Trigonal TaNbMo3 from first principles

The starting structure is that of Mo (Im-3m), with 1/5 of the Mo replaced by Ta and 1/5 of the Mo replaced by Nb in one ordered arrangement.

How was it computed?
VASP relaxed the cell in PBE, with PBE PAW potentials (Nb_sv, Mo_sv, Ta_pv), a 450 eV cutoff, Gaussian smearing of 0.1 eV. A copy was also relaxed with the machine-learned potential PET-OMat-S.

Computing times, on virtual CPUs of a shared server
Method | k-points | One run
PBE (VASP) | 10×10×10 | 2.1 min on 1 CPU
PET-OMat-S | n/a | under 1 s on 1 CPU
One run is the wall time to compute the 5-atom cell from scratch, at fixed geometry with those k-points, plus any analysis of its bands, orbitals and charges, which differs between methods.

The density of states is a broadened average over interpolated bands, and can be 20% or more from the value at the Fermi level itself.

Where are the atoms?
The crystal is trigonal, R3m (No. 160, hexagonal axes), with a = 4.538 Å, c = 14.016 Å. Its sites are Nb 3a (0, 0, 0.3967); Mo 3a (0, 0, 0.0003), 3a (0, 0, 0.8043), 3a (0, 0, 0.1962); Ta 3a (0, 0, 0.6025).

What does the calculation predict?
Property | Method and value
Formation energy (eV/atom) | PBE gives −0.142, PET-OMat-S gives −0.128
Volume per atom (Å³) | PBE gives 16.66, PET-OMat-S gives 16.68
Bulk modulus (GPa) | PBE gives 230, PET-OMat-S gives 225
Density of states at E_F (states/eV per atom) | PBE gives 0.53
Shear modulus (GPa) | PBE gives 92, PET-OMat-S gives 82
Debye temperature from elasticity (K) | PBE gives 374, PET-OMat-S gives 355
Highest phonon at Γ (cm⁻¹) | PBE gives 237, PET-OMat-S gives 238

It has no band gap in PBE.

What is known of its stability?
At 0 K, PBE finds no imaginary vibration at the zone centre.